Relaxed structures: RhCu5

Films of RhCu5 with (010) faces were cut to different thicknesses. Each has the bulk's composition, and bare surfaces. The in-plane lattice was held at the bulk's, and all atoms relaxed.

RhCu5 (C2/m), relaxed in PBEsol:
{"group": "C2/m", "cell": {"a": 7.964, "b": 3.641, "c": 5.098, "beta": 107.01}, "sites": [["Cu", "2c", 0, 0, 0.5], ["Cu", "4i", 0.1659, 0.5, 0.8281], ["Cu", "4i", 0.1697, 0.5, 0.3373], ["Rh", "2a", 0, 0, 0]]}

The (010) surface of RhCu5 (C2/m), 3.6 Å film, relaxed in r2SCAN:
12
Lattice="5.116 0.0137 0 -2.3409 7.6364 0 0 0 14.8166" pbc="T T F"
Cu 1.312 1.323 6.548
Cu 3.872 1.284 6.522
Rh -1.17 3.818 6.548
Cu 1.463 6.327 6.548
Cu -1.097 6.366 6.522
Cu 1.388 3.825 6.602
Cu 2.558 0.007 8.214
Rh 0 0 8.268
Cu 0.074 2.547 8.294
Cu 2.634 2.509 8.268
Cu 0.142 5.141 8.268
Cu 2.701 5.103 8.294

The (010) surface of RhCu5 (C2/m), 3.6 Å film, relaxed in PBEsol:
12
Lattice="5.0977 0.0079 0 -2.3411 7.6117 0 0 0 14.8166" pbc="T T F"
Cu 1.308 1.315 6.548
Cu 3.856 1.278 6.523
Cu -1.099 6.342 6.523
Cu 1.449 6.304 6.548
Rh -1.171 3.806 6.557
Cu 1.378 3.81 6.602
Cu 2.549 0.004 8.214
Rh 0 0 8.26
Cu 0.071 2.536 8.294
Cu 2.62 2.498 8.269
Cu 0.137 5.121 8.269
Cu 2.686 5.083 8.294

The (010) surface of RhCu5 (C2/m), 5.4 Å film, relaxed in r2SCAN:
18
Lattice="5.116 0.0137 0 -2.3409 7.6364 0 0 0 16.6333" pbc="T T F"
Rh -1.17 3.818 6.416
Cu 1.315 1.341 6.59
Cu 3.836 1.281 6.555
Cu 1.388 3.825 6.552
Cu 1.46 6.309 6.59
Cu -1.061 6.369 6.555
Rh 0 0 8.317
Cu 2.558 0.007 8.317
Cu 0.023 2.589 8.317
Cu 2.635 2.583 8.317
Cu 0.14 5.067 8.317
Cu 2.752 5.061 8.317
Cu 1.315 1.341 10.043
Cu 1.46 6.309 10.043
Cu 3.836 1.281 10.078
Cu 1.388 3.825 10.081
Cu -1.061 6.369 10.078
Rh -1.17 3.818 10.217

The (010) surface of RhCu5 (C2/m), 5.4 Å film, relaxed in PBEsol:
18
Lattice="5.0977 0.0079 0 -2.3411 7.6117 0 0 0 16.6333" pbc="T T F"
Rh -1.171 3.806 6.429
Cu 1.308 1.333 6.592
Cu 3.823 1.27 6.558
Cu 1.378 3.81 6.559
Cu -1.067 6.35 6.558
Cu 1.448 6.287 6.592
Rh 0 0 8.317
Cu 2.549 0.004 8.317
Cu 0.023 2.575 8.317
Cu 2.625 2.569 8.317
Cu 2.733 5.045 8.317
Cu 0.132 5.05 8.317
Cu 1.308 1.333 10.042
Cu 1.448 6.287 10.042
Cu 3.823 1.27 10.075
Cu 1.378 3.81 10.074
Cu -1.067 6.35 10.075
Rh -1.171 3.806 10.205

The (010) surface of RhCu5 (C2/m), 7.3 Å film, relaxed in r2SCAN:
24
Lattice="5.116 0.0137 0 -2.3409 7.6364 0 0 0 18.4499" pbc="T T F"
Cu 3.834 1.295 6.528
Rh -1.17 3.818 6.486
Cu -1.059 6.355 6.528
Cu 1.32 1.337 6.554
Cu 1.388 3.825 6.556
Cu 1.455 6.313 6.554
Rh 0 0 8.253
Cu 2.558 0.007 8.285
Cu 2.622 2.547 8.322
Cu 0.076 2.572 8.317
Cu 0.153 5.103 8.322
Cu 2.7 5.078 8.317
Cu 1.323 1.284 10.128
Cu 3.87 1.26 10.133
Cu -1.095 6.39 10.133
Cu 1.452 6.366 10.128
Rh -1.17 3.818 10.197
Cu 1.388 3.825 10.165
Cu 2.558 0.007 11.894
Cu 0.111 2.537 11.922
Cu 2.626 2.495 11.895
Cu 2.664 5.113 11.922
Cu 0.149 5.155 11.895
Rh 0 0 11.964

The (010) surface of RhCu5 (C2/m), 7.3 Å film, relaxed in PBEsol:
24
Lattice="5.0977 0.0079 0 -2.3411 7.6117 0 0 0 18.4499" pbc="T T F"
Cu 3.824 1.283 6.537
Rh -1.171 3.806 6.501
Cu -1.067 6.336 6.537
Cu 1.314 1.327 6.563
Cu 1.378 3.81 6.567
Cu 1.442 6.293 6.563
Rh 0 0 8.261
Cu 2.549 0.004 8.292
Cu 2.612 2.536 8.325
Cu 0.073 2.559 8.321
Cu 0.145 5.084 8.325
Cu 2.683 5.06 8.321
Cu 1.315 1.278 10.125
Cu 3.854 1.254 10.129
Cu 1.441 6.341 10.125
Cu -1.097 6.365 10.129
Rh -1.171 3.806 10.189
Cu 1.378 3.81 10.158
Rh 0 0 11.949
Cu 2.549 0.004 11.883
Cu 0.103 2.53 11.913
Cu 2.613 2.487 11.887
Cu 0.144 5.133 11.887
Cu 2.653 5.089 11.913
